Relaxed structures: LaSb

Biaxial strain was applied to LaSb in the (001) plane. Positive strain is tensile. The atoms and the rest of the lattice relaxed, so that the only stress is the imposed one.

LaSb (Fm-3m), -1% biaxial strain in the (001) plane, relaxed in PBEsol (our DFT code):
{"group": "I4/mmm", "cell": {"a": 4.517, "c": 6.465}, "sites": [["La", "2a", 0, 0, 0], ["Sb", "2b", 0, 0, 0.5]]}

LaSb (Fm-3m), -1% biaxial strain in the (001) plane, relaxed in r2SCAN (our DFT code):
{"group": "I4/mmm", "cell": {"a": 4.594, "c": 6.58}, "sites": [["La", "2a", 0, 0, 0], ["Sb", "2b", 0, 0, 0.5]]}

LaSb (Fm-3m), -1% biaxial strain in the (001) plane, relaxed in LDA (CP2K):
{"group": "I4/mmm", "cell": {"a": 4.49, "c": 6.426}, "sites": [["La", "2a", 0, 0, 0], ["Sb", "2b", 0, 0, 0.5]]}

LaSb (Fm-3m), -2% biaxial strain in the (001) plane, relaxed in PBEsol (our DFT code):
{"group": "I4/mmm", "cell": {"a": 4.471, "c": 6.478}, "sites": [["La", "2a", 0, 0, 0], ["Sb", "2b", 0, 0, 0.5]]}

LaSb (Fm-3m), -2% biaxial strain in the (001) plane, relaxed in r2SCAN (our DFT code):
{"group": "I4/mmm", "cell": {"a": 4.548, "c": 6.597}, "sites": [["La", "2a", 0, 0, 0], ["Sb", "2b", 0, 0, 0.5]]}

LaSb (Fm-3m), -2% biaxial strain in the (001) plane, relaxed in LDA (CP2K):
{"group": "I4/mmm", "cell": {"a": 4.444, "c": 6.438}, "sites": [["La", "2a", 0, 0, 0], ["Sb", "2b", 0, 0, 0.5]]}

LaSb (Fm-3m), -3% biaxial strain in the (001) plane, relaxed in PBEsol (our DFT code):
{"group": "I4/mmm", "cell": {"a": 4.426, "c": 6.49}, "sites": [["La", "2a", 0, 0, 0], ["Sb", "2b", 0, 0, 0.5]]}

LaSb (Fm-3m), -3% biaxial strain in the (001) plane, relaxed in r2SCAN (our DFT code):
{"group": "I4/mmm", "cell": {"a": 4.502, "c": 6.614}, "sites": [["La", "2a", 0, 0, 0], ["Sb", "2b", 0, 0, 0.5]]}

LaSb (Fm-3m), -3% biaxial strain in the (001) plane, relaxed in LDA (CP2K):
{"group": "I4/mmm", "cell": {"a": 4.399, "c": 6.45}, "sites": [["La", "2a", 0, 0, 0], ["Sb", "2b", 0, 0, 0.5]]}

LaSb (Fm-3m), -3% biaxial strain in the (001) plane, other dimensions held, relaxed in PBEsol (our DFT code):
{"group": "I4/mmm", "cell": {"a": 4.426, "c": 6.453}, "sites": [["La", "2a", 0, 0, 0], ["Sb", "2b", 0, 0, 0.5]]}

LaSb (Fm-3m), -3% biaxial strain in the (001) plane, other dimensions held, relaxed in r2SCAN (our DFT code):
{"group": "I4/mmm", "cell": {"a": 4.502, "c": 6.563}, "sites": [["La", "2a", 0, 0, 0], ["Sb", "2b", 0, 0, 0.5]]}

LaSb (Fm-3m), -3% biaxial strain in the (001) plane, other dimensions held, relaxed in LDA (CP2K):
{"group": "I4/mmm", "cell": {"a": 4.399, "c": 6.414}, "sites": [["La", "2a", 0, 0, 0], ["Sb", "2b", 0, 0, 0.5]]}
